Relaxed structures: Pb3F5I

Hydrostatic pressure was applied to Pb3F5I. The atoms and the lattice relaxed at each pressure.

Pb3F5I (Cmc21), relaxed in PBEsol (Quantum ESPRESSO):
{"group": "Cmc2_1", "cell": {"a": 4.343, "b": 7.298, "c": 22.394}, "sites": [["F", "4a", 0, 0.0159, 0.1192], ["F", "4a", 0, 0.019, 0.3748], ["F", "4a", 0, 0.3024, 0.9142], ["F", "4a", 0, 0.3276, 0.4712], ["F", "4a", 0, 0.341, 0.0432], ["I", "4a", 0, 0.3113, 0.745], ["Pb", "4a", 0, 0.0424, 0.9911], ["Pb", "4a", 0, 0.3396, 0.3649], ["Pb", "4a", 0, 0.3488, 0.1465]]}

Pb3F5I (Cmc21), at 1.5 GPa, relaxed in PBEsol (Quantum ESPRESSO):
{"group": "Cmc2_1", "cell": {"a": 4.227, "b": 7.306, "c": 22.09}, "sites": [["F", "4a", 0, 0.0004, 0.3748], ["F", "4a", 0, 0.0005, 0.1178], ["F", "4a", 0, 0.3328, 0.4726], ["F", "4a", 0, 0.3329, 0.9133], ["F", "4a", 0, 0.334, 0.0426], ["I", "4a", 0, 0.3323, 0.746], ["Pb", "4a", 0, 0.0017, 0.9917], ["Pb", "4a", 0, 0.3338, 0.3643], ["Pb", "4a", 0, 0.334, 0.1469]]}

Pb3F5I (Cmc21), at 1.5 GPa, relaxed in LDA (CP2K):
{"group": "Cmc2_1", "cell": {"a": 4.155, "b": 7.196, "c": 21.742}, "sites": [["F", "4a", 0, 0.0001, 0.6163], ["F", "4a", 0, 0.0001, 0.8755], ["F", "4a", 0, 0.3333, 0.4726], ["F", "4a", 0, 0.3333, 0.0421], ["F", "4a", 0, 0.3335, 0.9137], ["I", "4a", 0, 0.3334, 0.7458], ["Pb", "4a", 0, 0.0001, 0.4927], ["Pb", "4a", 0, 0.3333, 0.1463], ["Pb", "4a", 0, 0.3334, 0.3651]]}

Pb3F5I (Cmc21), at 3 GPa, relaxed in PBEsol (Quantum ESPRESSO):
{"group": "Cmc2_1", "cell": {"a": 4.195, "b": 7.269, "c": 21.822}, "sites": [["F", "4a", 0, 0, 0.3729], ["F", "4a", 0, 0.0001, 0.1181], ["F", "4a", 0, 0.3332, 0.5427], ["F", "4a", 0, 0.3333, 0.4135], ["F", "4a", 0, 0.3335, 0.9731], ["I", "4a", 0, 0.3335, 0.2471], ["Pb", "4a", 0, 0.0003, 0.9917], ["Pb", "4a", 0, 0.3332, 0.6476], ["Pb", "4a", 0, 0.3333, 0.8634]]}

Pb3F5I (Cmc21), at 3 GPa, relaxed in LDA (CP2K):
{"group": "Cmc2_1", "cell": {"a": 4.131, "b": 7.158, "c": 21.51}, "sites": [["F", "4a", 0, 0, 0.8738], ["F", "4a", 0, 0, 0.1165], ["F", "4a", 0, 0.3332, 0.5422], ["F", "4a", 0, 0.3333, 0.4137], ["F", "4a", 0, 0.3335, 0.9731], ["I", "4a", 0, 0.3335, 0.2467], ["Pb", "4a", 0, 0.0002, 0.9927], ["Pb", "4a", 0, 0.3332, 0.8643], ["Pb", "4a", 0, 0.3333, 0.6469]]}

Pb3F5I (Cmc21), at 4.5 GPa, relaxed in PBEsol (Quantum ESPRESSO):
{"group": "Cmc2_1", "cell": {"a": 4.168, "b": 7.237, "c": 21.598}, "sites": [["F", "4a", 0, 0.0004, 0.3712], ["F", "4a", 0, 0.0004, 0.1181], ["F", "4a", 0, 0.3326, 0.5427], ["F", "4a", 0, 0.3336, 0.4136], ["F", "4a", 0, 0.3337, 0.9737], ["I", "4a", 0, 0.3344, 0.2478], ["Pb", "4a", 0, 0.001, 0.9918], ["Pb", "4a", 0, 0.3326, 0.8628], ["Pb", "4a", 0, 0.3327, 0.6482]]}

Pb3F5I (Cmc21), at 4.5 GPa, relaxed in LDA (CP2K):
{"group": "Cmc2_1", "cell": {"a": 4.109, "b": 7.125, "c": 21.322}, "sites": [["F", "4a", 0, 0, 0.8729], ["F", "4a", 0, 0, 0.6169], ["F", "4a", 0, 0.3331, 0.4137], ["F", "4a", 0, 0.3333, 0.9733], ["F", "4a", 0, 0.3335, 0.5422], ["I", "4a", 0, 0.3337, 0.2474], ["Pb", "4a", 0, 0.0001, 0.9927], ["Pb", "4a", 0, 0.3331, 0.8636], ["Pb", "4a", 0, 0.3332, 0.6474]]}
